Ag2AuAsSe4 (I-4)

This crystal was modelled from Ag2CuAsSe4 (I-4) by replacing Cu by Au.

Structure relaxed by r2SCAN in our DFT code. Relaxed separately: PBEsol (our DFT code), the machine-learned potential SevenNet-0 and the hybrid HSE06 (our DFT code).

Computing times, on virtual CPUs of a shared AMD EPYC server
Method | k-points | One run
r2SCAN (our DFT code) | 9×9×9 | 4.4 min on 1 CPU
PBEsol (our DFT code) | 9×9×9 | 3.4 min on 1 CPU
TASK (VASP) | 9×9×9 | not given
r2SCAN+D3(BJ) (our DFT code) | 9×9×9 | 2.2 min on 1 CPU
HSE06 (our DFT code) | 9×9×9 | 2 min on 16 CPUs
HSEsol (our DFT code) | 9×9×9 | 1.8 min on 16 CPUs
SevenNet-0 | n/a | under 1 s on 1 CPU
One run is the wall time to compute the 8-atom cell from scratch, at fixed geometry with those k-points, plus any analysis of its bands, orbitals and charges, which differs between methods.

The density of states is a broadened average over interpolated bands, and can be 20% or more from the value at the Fermi level itself.

The crystal is tetragonal (I-4). Its primitive cell in fractional coordinates:
a, b, c = 7.172, 7.172, 7.172 Å; α, β, γ = 130.63°, 130.63°, 72.41°
Au 0.5 0.5 0
As 0.75 0.25 0.5
Se 0.4038 0.8961 0.0398
Se 0.1039 0.1437 0.5077
Se 0.8563 0.3641 0.9602
Se 0.6359 0.5962 0.4923
Ag 0 0 0
Ag 0.25 0.75 0.5

Method | Formation energy (eV/atom) | Volume per atom (Å³) | Density of states at E_F (states/eV per atom) | Highest phonon at Γ (cm⁻¹)
r2SCAN | −0.042 | 25.96 | 0.07 | 239
PBEsol | 0.024 | 25.18 | 0.26 | 227
SevenNet-0 | −0.090 | 26.79 | n/a | 198
HSE06 | −0.084 | 26.18 | n/a | n/a

It has no band gap in r2SCAN.

At 0 K, r2SCAN finds it unstable, with imaginary vibration at the zone centre (down to 31i cm⁻¹).